Cd2Pb3S3Se2 (R-3m)

Cd2Pb3S3Se2 was modelled from Mg2Pb3S3Se2 (R-3m; itself made from PbS by substitution) by replacing Mg by Cd.

Method
We optimised the atoms and lattice with plane-wave r2SCAN in VASP, keeping the symmetry. We then ran the hybrid HSE06 (VASP) on the result. For comparison we relaxed it with PBEsol (VASP).

Computing times, on virtual CPUs of a shared Intel Xeon server
Method | k-points | One run
r2SCAN (VASP) | 7×7×7 | 5.7 min on 8 CPUs
PBEsol (VASP) | 7×7×7 | 3 min on 2 CPUs
r2SCAN+SOC (VASP) | 7×7×7 | 13 min on 16 CPUs
mTASK (VASP) | 7×7×7 | 4.8 min on 2 CPUs
HSE06 (VASP) | 4×4×4 | 17 min on 16 CPUs
One run is the wall time to compute the 10-atom cell from scratch, at fixed geometry with those k-points, plus any analysis of its bands, orbitals and charges, which differs between methods.

Spin-orbit coupling is left out of the properties listed below, though the crystal holds Pb. The formation energy's elemental references include the S8 molecule. Optical values are for the mean permittivity over polarisations, from direct transitions, broadened by 0.1 eV or more, and lack excitons, local fields and phonons. They have a k-mesh of their own (10×10×10), which can leave them a few per cent off. For HSE06 they come from the transitions of r2SCAN, all moved by the difference between the direct gaps, which can jump by a few tenths of an eV where that gap changes its k-point or its bands. The onset of absorption is not the band gap. In tests on known crystals, it was typically 23% too low in PBEsol and 8% too low in r2SCAN, but 9% too high with the hybrid HSE06. In tests on transparent crystals, the index at 589 nm was typically 11% too high in PBEsol and 6% too high in r2SCAN, and 3 or 4% off with the hybrid HSE06.

Structure
The crystal is trigonal (R-3m). Its primitive cell in extended XYZ format, in Å:
10
Lattice="-4.1383 0 0 2.0692 -3.5839 0 2.0692 1.1946 16.9053" pbc="T T T"
Cd 2.069 -1.195 13.677
Cd -2.069 -1.195 3.229
S 2.069 -1.195 8.453
S 0 -2.389 1.778
S 0 0 15.127
Se 0 -2.389 12.118
Se 0 0 4.787
Pb 0 0 10.205
Pb 0 -2.389 6.7
Pb 0 0 0

Stability
At 0 K, the machine-learned potential PET-OMat-S finds no imaginary vibration in a supercell of 40 atoms.

Properties
Band gap (eV): r2SCAN gives 1.08, HSE06 gives 1.30, PBEsol gives 0.63
Formation energy (eV/atom): r2SCAN gives −0.664, PBEsol gives −0.520
Volume per atom (Å³): r2SCAN gives 25.07, PBEsol gives 24.24
Onset of strong absorption (10 per μm), in eV: r2SCAN gives 2.02, HSE06 gives 2.20, PBEsol gives 1.62
Reflectance at 589 nm (%): r2SCAN gives 43.4, HSE06 gives 40.4, PBEsol gives 48.7

In r2SCAN the valence edge is mainly S p and Se p. mTASK in the program VASP disagrees on the band gap, giving 1.66 eV.